Relaxed structures: PtPdAuGa

In PtPdAuGa, a fraction x of the Pd atoms was replaced by Ni. Every composition used one cell of 16 atoms with 4 of these sites, and the atoms and the lattice relaxed.

PtPdAuGa (P4mm), relaxed in HSE12s:
{"group": "P4mm", "cell": {"a": 2.92, "c": 7.185}, "sites": [["Au", "1b", 0.5, 0.5, 0.2784], ["Ga", "1b", 0.5, 0.5, 0.7825], ["Pd", "1a", 0, 0, 0.9986], ["Pt", "1a", 0, 0, 0.5646]]}

Pt4NiPd3Au4Ga4 (I4mm), relaxed in PBEsol:
{"group": "I4mm", "cell": {"a": 5.779, "c": 14.188}, "sites": [["Au", "8c", 0.2462, 0.2462, 0.863], ["Ga", "8c", 0.2446, 0.2446, 0.1065], ["Ni", "2a", 0, 0, 0.9977], ["Pd", "2a", 0, 0, 0.4998], ["Pd", "4b", 0, 0.5, 0.499], ["Pt", "2a", 0, 0, 0.2222], ["Pt", "2a", 0, 0, 0.7159], ["Pt", "4b", 0, 0.5, 0.2201]]}

Pt4NiPd3Au4Ga4 (I4mm), relaxed in HSE12s:
{"group": "I4mm", "cell": {"a": 5.816, "c": 14.239}, "sites": [["Au", "8c", 0.2463, 0.2463, 0.8627], ["Ga", "8c", 0.2454, 0.2454, 0.1067], ["Ni", "2a", 0, 0, 0.0021], ["Pd", "2a", 0, 0, 0.5008], ["Pd", "4b", 0, 0.5, 0.0001], ["Pt", "2a", 0, 0, 0.2195], ["Pt", "2a", 0, 0, 0.7148], ["Pt", "4b", 0, 0.5, 0.2183]]}

Pt4NiPd3Au4Ga4 (I4mm), relaxed in HSE06:
{"group": "I4mm", "cell": {"a": 5.821, "c": 14.258}, "sites": [["Au", "8c", 0.2463, 0.2463, 0.8627], ["Ga", "8c", 0.2453, 0.2453, 0.1067], ["Ni", "2a", 0, 0, 0.001], ["Pd", "2a", 0, 0, 0.5006], ["Pd", "4b", 0, 0.5, 0.4999], ["Pt", "2a", 0, 0, 0.2201], ["Pt", "2a", 0, 0, 0.715], ["Pt", "4b", 0, 0.5, 0.2188]]}

Pt2NiPdAu2Ga2 (P4mm), relaxed in r2SCAN:
{"group": "P4mm", "cell": {"a": 4.09, "c": 7.092}, "sites": [["Au", "2c", 0, 0.5, 0.7302], ["Ga", "2c", 0, 0.5, 0.2099], ["Ni", "1a", 0, 0, 0], ["Pd", "1b", 0.5, 0.5, 0.9992], ["Pt", "1a", 0, 0, 0.4327], ["Pt", "1b", 0.5, 0.5, 0.4397]]}

Pt2NiPdAu2Ga2 (P4mm), relaxed in PBEsol:
{"group": "P4mm", "cell": {"a": 4.068, "c": 7.037}, "sites": [["Au", "2c", 0, 0.5, 0.7299], ["Ga", "2c", 0, 0.5, 0.2095], ["Ni", "1a", 0, 0, 0.9972], ["Pd", "1b", 0.5, 0.5, 0.998], ["Pt", "1a", 0, 0, 0.4361], ["Pt", "1b", 0.5, 0.5, 0.4418]]}

Pt2NiPdAu2Ga2 (P4mm), relaxed in HSE12s:
{"group": "P4mm", "cell": {"a": 4.093, "c": 7.057}, "sites": [["Au", "2c", 0, 0.5, 0.7294], ["Ga", "2c", 0, 0.5, 0.2094], ["Ni", "1a", 0, 0, 0.0043], ["Pd", "1b", 0.5, 0.5, 0.9995], ["Pt", "1a", 0, 0, 0.4323], ["Pt", "1b", 0.5, 0.5, 0.4381]]}

Pt2NiPdAu2Ga2 (P4mm), relaxed in HSE06:
{"group": "P4mm", "cell": {"a": 4.097, "c": 7.068}, "sites": [["Au", "2c", 0, 0.5, 0.7294], ["Ga", "2c", 0, 0.5, 0.2096], ["Ni", "1a", 0, 0, 0.0025], ["Pd", "1b", 0.5, 0.5, 0.9993], ["Pt", "1a", 0, 0, 0.433], ["Pt", "1b", 0.5, 0.5, 0.439]]}

Pt4Ni3PdAu4Ga4 (I4mm), relaxed in PBEsol:
{"group": "I4mm", "cell": {"a": 5.743, "c": 13.838}, "sites": [["Au", "8c", 0.246, 0.246, 0.8678], ["Ga", "8c", 0.2436, 0.2436, 0.102], ["Ni", "2a", 0, 0, 0.997], ["Ni", "4b", 0, 0.5, 0.4986], ["Pd", "2a", 0, 0, 0.5004], ["Pt", "2a", 0, 0, 0.2239], ["Pt", "2a", 0, 0, 0.7173], ["Pt", "4b", 0, 0.5, 0.2185]]}

Pt4Ni3PdAu4Ga4 (I4mm), relaxed in HSE12s:
{"group": "I4mm", "cell": {"a": 5.779, "c": 13.848}, "sites": [["Au", "8c", 0.2458, 0.2458, 0.8678], ["Ga", "8c", 0.244, 0.244, 0.1017], ["Ni", "2a", 0, 0, 0.9995], ["Ni", "4b", 0, 0.5, 0.0012], ["Pd", "2a", 0, 0, 0.5007], ["Pt", "2a", 0, 0, 0.2215], ["Pt", "2a", 0, 0, 0.716], ["Pt", "4b", 0, 0.5, 0.2168]]}

Pt4Ni3PdAu4Ga4 (I4mm), relaxed in HSE06:
{"group": "I4mm", "cell": {"a": 5.781, "c": 13.898}, "sites": [["Au", "8c", 0.246, 0.246, 0.8676], ["Ga", "8c", 0.2441, 0.2441, 0.102], ["Ni", "2a", 0, 0, 0.9989], ["Ni", "4b", 0, 0.5, 0.0005], ["Pd", "2a", 0, 0, 0.5006], ["Pt", "2a", 0, 0, 0.2219], ["Pt", "2a", 0, 0, 0.7164], ["Pt", "4b", 0, 0.5, 0.2172]]}

PtNiAuGa (P4mm), relaxed in r2SCAN:
{"group": "P4mm", "cell": {"a": 2.878, "c": 6.851}, "sites": [["Au", "1a", 0, 0, 0.2579], ["Ga", "1a", 0, 0, 0.8012], ["Ni", "1b", 0.5, 0.5, 0.001], ["Pt", "1b", 0.5, 0.5, 0.5641]]}

PtNiAuGa (P4mm), relaxed in PBEsol:
{"group": "P4mm", "cell": {"a": 2.867, "c": 6.793}, "sites": [["Au", "1a", 0, 0, 0.2587], ["Ga", "1a", 0, 0, 0.8014], ["Ni", "1b", 0.5, 0.5, 0.0024], ["Pt", "1b", 0.5, 0.5, 0.5616]]}

PtNiAuGa (P4mm), relaxed in HSE12s:
{"group": "P4mm", "cell": {"a": 2.884, "c": 6.787}, "sites": [["Au", "1b", 0.5, 0.5, 0.258], ["Ga", "1b", 0.5, 0.5, 0.8025], ["Ni", "1a", 0, 0, 0.9988], ["Pt", "1a", 0, 0, 0.5648]]}

PtNiAuGa (P4mm), relaxed in HSE06:
{"group": "P4mm", "cell": {"a": 2.884, "c": 6.823}, "sites": [["Au", "1a", 0, 0, 0.2586], ["Ga", "1a", 0, 0, 0.8017], ["Ni", "1b", 0.5, 0.5, 0.9997], ["Pt", "1b", 0.5, 0.5, 0.5641]]}
